Relaxed structures: Ti4PtGa

Biaxial strain was applied to Ti4PtGa in the (110) plane. Positive strain is tensile. The atoms and the rest of the lattice relaxed, so that the only stress is the imposed one.

Ti4PtGa (I422), +0.8% biaxial strain in the (110) plane, relaxed in r2SCAN (VASP):
{"group": "F222", "cell": {"a": 5.149, "b": 8.741, "c": 8.919}, "sites": [["Ga", "4b", 0, 0, 0.5], ["Pt", "4a", 0, 0, 0], ["Ti", "8h", 0.25, 0.25, 0.5984], ["Ti", "8i", 0.25, 0.095, 0.25]]}

Ti4PtGa (I422), +0.8% biaxial strain in the (110) plane, relaxed in PBEsol (VASP):
{"group": "F222", "cell": {"a": 5.113, "b": 8.659, "c": 8.835}, "sites": [["Ga", "4b", 0, 0, 0.5], ["Pt", "4a", 0, 0, 0], ["Ti", "8h", 0.25, 0.25, 0.5991], ["Ti", "8i", 0.25, 0.0959, 0.25]]}

Ti4PtGa (I422), +1.6% biaxial strain in the (110) plane, relaxed in r2SCAN (VASP):
{"group": "F222", "cell": {"a": 5.189, "b": 8.639, "c": 8.989}, "sites": [["Ga", "4b", 0, 0, 0.5], ["Pt", "4a", 0, 0, 0], ["Ti", "8h", 0.25, 0.25, 0.5996], ["Ti", "8i", 0.25, 0.093, 0.25]]}

Ti4PtGa (I422), +1.6% biaxial strain in the (110) plane, relaxed in PBEsol (VASP):
{"group": "F222", "cell": {"a": 5.153, "b": 8.555, "c": 8.905}, "sites": [["Ga", "4b", 0, 0, 0.5], ["Pt", "4a", 0, 0, 0], ["Ti", "8h", 0.25, 0.25, 0.6002], ["Ti", "8i", 0.25, 0.094, 0.25]]}

Ti4PtGa (I422), +2.4% biaxial strain in the (110) plane, relaxed in r2SCAN (VASP):
{"group": "F222", "cell": {"a": 5.23, "b": 8.539, "c": 9.06}, "sites": [["Ga", "4b", 0, 0, 0.5], ["Pt", "4a", 0, 0, 0], ["Ti", "8h", 0.25, 0.25, 0.6007], ["Ti", "8i", 0.25, 0.091, 0.25]]}

Ti4PtGa (I422), +2.4% biaxial strain in the (110) plane, relaxed in PBEsol (VASP):
{"group": "F222", "cell": {"a": 5.194, "b": 8.451, "c": 8.975}, "sites": [["Ga", "4b", 0, 0, 0.5], ["Pt", "4a", 0, 0, 0], ["Ti", "8h", 0.25, 0.25, 0.6013], ["Ti", "8i", 0.25, 0.0922, 0.25]]}

Ti4PtGa (I422), +2.4% biaxial strain in the (110) plane, other dimensions held, relaxed in r2SCAN (VASP):
{"group": "F222", "cell": {"a": 5.23, "b": 8.848, "c": 9.06}, "sites": [["Ga", "4b", 0, 0, 0.5], ["Pt", "4a", 0, 0, 0], ["Ti", "8h", 0.25, 0.25, 0.5976], ["Ti", "8i", 0.25, 0.093, 0.25]]}

Ti4PtGa (I422), +2.4% biaxial strain in the (110) plane, other dimensions held, relaxed in PBEsol (VASP):
{"group": "F222", "cell": {"a": 5.194, "b": 8.765, "c": 8.975}, "sites": [["Ga", "4b", 0, 0, 0.5], ["Pt", "4a", 0, 0, 0], ["Ti", "8h", 0.25, 0.25, 0.5981], ["Ti", "8i", 0.25, 0.0939, 0.25]]}
